Monoclinic Ba2HgBiSb from first principles

This crystal was built from Ba2HgAsSb (P21/m) by replacing As by Bi.

Method
The geometry is from r2SCAN (our DFT code, 500 eV cutoff) under symmetry constraints. Values from the hybrid HSE06 (our DFT code) and PBEsol (our DFT code) follow a separate relaxation.

Computing times, on virtual CPUs of a shared AMD EPYC server
Method | k-points | One run
r2SCAN (our DFT code) | 4×6×3 | 1.8 min on 1 CPU
PBEsol (our DFT code) | 4×6×3 | 58 s on 1 CPU
TASK (VASP) | 4×6×3 | not given
HSE06 (our DFT code) | 4×6×3 | 2.4 min on 6 CPUs
One run is the wall time to compute the 10-atom cell from scratch, at fixed geometry with those k-points, plus any analysis of its bands, orbitals and charges, which differs between methods.

An atom moved by 2.5 Å as the cell relaxed, so its bonds may not be those that it was built with. The cell's proportions changed by 67% as it relaxed. HSE06 tends to make a metal's bands too wide and its moments too large, so a GGA is often nearer to measurement. The density of states is a broadened average over interpolated bands, and can be 20% or more from the value at the Fermi level itself.

Properties
Property | r2SCAN | HSE06 | PBEsol
Formation energy (eV/atom) | −0.942 | −0.901 | −0.801
Volume per atom (Å³) | 39.42 | 39.30 | 37.32
Bulk modulus (GPa) | n/a | 29 | 31
Density of states within 0.4 eV of E_F (states/eV per atom) | 0.24 | 0.19 | 0.29

It has no band gap in r2SCAN, and the states at the Fermi level are mainly Bi p and Sb p. It has none in HSE06 either. Local-orbital BLYP in the program SIESTA disagrees on the volume per atom, giving 42.23 Å³.

Stability
At 0 K, r2SCAN finds no imaginary vibration at the zone centre.

Structure
The crystal is monoclinic (P21/m). Its primitive cell in JSON:
{"lattice_angstrom": [[9.9924, 0.0, -0.9717], [0.0, 5.2062, 0.0], [-4.6079, 0.0, 8.0262]], "species": ["Bi", "Bi", "Sb", "Sb", "Ba", "Ba", "Ba", "Ba", "Hg", "Hg"], "fractional": [[0.8978, 0.75, 0.9126], [0.1022, 0.25, 0.0874], [0.7301, 0.75, 0.2897], [0.2699, 0.25, 0.7103], [0.137, 0.75, 0.4091], [0.863, 0.25, 0.5909], [0.3113, 0.75, 0.994], [0.6887, 0.25, 0.006], [0.558, 0.75, 0.4806], [0.442, 0.25, 0.5194]]}